Relaxed structures: AlBN2

In AlBN2, every Al atom was replaced by Sc or In. Each began in the structure of AlBN2, and the atoms and the lattice relaxed within its symmetry.

ScBN2 (R3m), held on the lattice of AlBN2, relaxed in PBE (VASP):
{"group": "R3m", "cell": {"a": 2.866, "c": 14.065}, "sites": [["B", "3a", 0, 0, 0.5023], ["N", "3a", 0, 0, 0.1406], ["N", "3a", 0, 0, 0.6044], ["Sc", "3a", 0, 0, 0.0027]]}
